Computed properties of CaLa2RhS2O4 (P-1)

This crystal was derived from CaLa2CoO6 (R-3) by replacing Co by Rh, then replacing 33.3% of the O by S in an ordered pattern.

How was it computed?
Our DFT code relaxed the cell in r2SCAN, with our DFT code's soft PAW datasets, plane waves to 500 eV, Gaussian smearing of 0.1 eV. A copy was also relaxed with PBEsol (our DFT code).

Computing times, on virtual CPUs of a shared AMD EPYC server
Method | k-points | One run
r2SCAN (our DFT code) | 7×7×7 | 1.8 min on 4 CPUs
r2SCAN (VASP) | 7×7×7 | not given
PBEsol (our DFT code) | 7×7×7 | 3.1 min on 2 CPUs
r2SCAN (our DFT code, second run) | 7×7×7 | 2.6 min on 2 CPUs
HISS (our DFT code) | 7×7×7 | 3.5 min on 16 CPUs
HSE06 (our DFT code) | 7×7×7 | 3 min on 16 CPUs
HSE06 (VASP) | 6×6×6 | not given
PBEsol+DMFT (w2dynamics) | 6×6×6 | not given
One run is the wall time to compute the 10-atom cell from scratch, at fixed geometry with those k-points, plus any analysis of its bands, orbitals and charges, which differs between methods. HSE06 (VASP) takes its exact exchange from every second k-point along each axis. DMFT's k-points and times are for primitive cells, which can have fewer atoms, and one run covers its bands and all the iterations of its loop.

The cell's proportions changed by 24% as it relaxed. r2SCAN tends to overstate a metal's moments. The formation energy's elemental references include the S8 molecule. Bulk CaLa2RhS2O4 was computed with parallel spins. At its relaxed geometry under PBEsol, the lower of two antiparallel starts ends within 15 meV per magnetic atom, so the true order is left open. That test may not hold for r2SCAN, which finds much larger moments.

Where are the atoms?
The crystal is triclinic (P-1). Its primitive cell in JSON:
{"lattice_angstrom": [[3.2486, -1.2974, 5.0079], [0.5556, 4.1845, 5.258], [-2.8923, -1.7206, 4.6208]], "species": ["O", "O", "O", "O", "S", "S", "Ca", "Rh", "La", "La"], "fractional": [[0.3202, 0.6539, 0.8218], [0.6798, 0.3461, 0.1782], [0.8516, 0.321, 0.6024], [0.1484, 0.679, 0.3976], [0.6399, 0.8088, 0.2454], [0.3601, 0.1912, 0.7546], [0.0, 0.0, 0.0], [0.5, 0.5, 0.5], [0.2523, 0.3498, 0.2278], [0.7477, 0.6502, 0.7722]]}

What does the calculation predict?
Property | Method and value
Formation energy (eV/atom) | r2SCAN gives −2.418, PBEsol gives −2.239
Spin moment per atom (μB) | r2SCAN gives 0.10, PBEsol gives 0.07
Volume per atom (Å³) | r2SCAN gives 17.11, PBEsol gives 16.51

It has no band gap in r2SCAN, and the states at the Fermi level are mainly Rh d and O p. Dynamical mean-field theory (PBEsol+DMFT in w2dynamics; U = 4.5 eV and J = 0.67 eV on Rh d; a static U of 8 eV on O p and 3 eV on S p; no 4f states) describes the paramagnet at 600 K. Such results depend on U and J, and some true Mott insulators stay metals. The paramagnet is a bad metal, in which d electrons of Rh scatter too strongly to form quasiparticles, so it has no mass enhancement. It has no large unscreened d moment.

What is known of its stability?
At 0 K, PBEsol finds no imaginary vibration at the zone centre.